Relaxed structures: LaNiO3

In LaNiO3 at 3 GPa, every La atom was replaced by Y, Nd or Gd. Each began in the structure of LaNiO3, and the atoms and the lattice relaxed at 3 GPa within its symmetry.

YNiO3 (Pm-3m), at 3 GPa, relaxed in PBEsol (VASP):
{"group": "Pm-3m", "cell": {"a": 3.677}, "sites": [["Ni", "1a", 0, 0, 0], ["O", "3d", 0, 0, 0.5], ["Y", "1b", 0.5, 0.5, 0.5]]}

NdNiO3 (Pm-3m), at 3 GPa, spin-polarized, relaxed in PBEsol (VASP):
{"group": "Pm-3m", "cell": {"a": 3.715}, "sites": [["Nd", "1b", 0.5, 0.5, 0.5], ["Ni", "1a", 0, 0, 0], ["O", "3d", 0, 0, 0.5]]}

GdNiO3 (Pm-3m), at 3 GPa, spin-polarized, relaxed in PBEsol (VASP):
{"group": "Pm-3m", "cell": {"a": 3.696}, "sites": [["Gd", "1b", 0.5, 0.5, 0.5], ["Ni", "1a", 0, 0, 0], ["O", "3d", 0, 0, 0.5]]}
